Computed properties of In7Bi3As2Sb2 (R3m)

This crystal was modelled from B7P3As2Sb2 (R3m; itself made from BP by substitution) by replacing P by Bi, then replacing B by In.

VASP relaxed the cell in r2SCAN, with PBE PAW potentials (As, In_d, Sb, Bi_d), a 520 eV cutoff, Gaussian smearing of 0.1 eV. A copy was also relaxed with PBEsol (VASP) and the machine-learned potential PET-MAD-S 1.6.

Computing times, on virtual CPUs of a shared Intel Xeon server
Method | k-points | One run
r2SCAN (VASP) | 6×6×6 | 4.4 min on 16 CPUs
PBEsol (VASP) | 6×6×6 | 2.7 min on 16 CPUs
MS-PBEl (VASP) | 6×6×6 | 11 min on 8 CPUs
HSE06 (VASP) | 3×3×3 | 15 min on 16 CPUs
PET-MAD-S 1.6 | n/a | under 1 s on 1 CPU
One run is the wall time to compute the 14-atom cell from scratch, at fixed geometry with those k-points, plus any analysis of its bands, orbitals and charges, which differs between methods.

The crystal is trigonal, R3m (No. 160, hexagonal axes), with a = 4.607 Å, c = 79.083 Å. Its sites are In 3a (0, 0, 0.0004), 3a (0, 0, 0.7177), 3a (0, 0, 0.4270), 3a (0, 0, 0.1418), 3a (0, 0, 0.8565), 3a (0, 0, 0.5737), 3a (0, 0, 0.2830); Bi 3a (0, 0, 0.0371), 3a (0, 0, 0.8933), 3a (0, 0, 0.3201); As 3a (0, 0, 0.7512), 3a (0, 0, 0.6072); Sb 3a (0, 0, 0.4631), 3a (0, 0, 0.1778).

At 0 K, PET-MAD-S 1.6 finds no imaginary vibration in a supercell of 56 atoms.

Formation energy (eV/atom): r2SCAN gives −0.178, PBEsol gives −0.019, PET-MAD-S 1.6 gives −0.184
Volume per atom (Å³): r2SCAN gives 34.61, PBEsol gives 34.09, PET-MAD-S 1.6 gives 34.38
Bulk modulus (GPa): PET-MAD-S 1.6 gives 42

It has no band gap in r2SCAN. mBJ in the program VASP has no result, as it failed a test of convergence.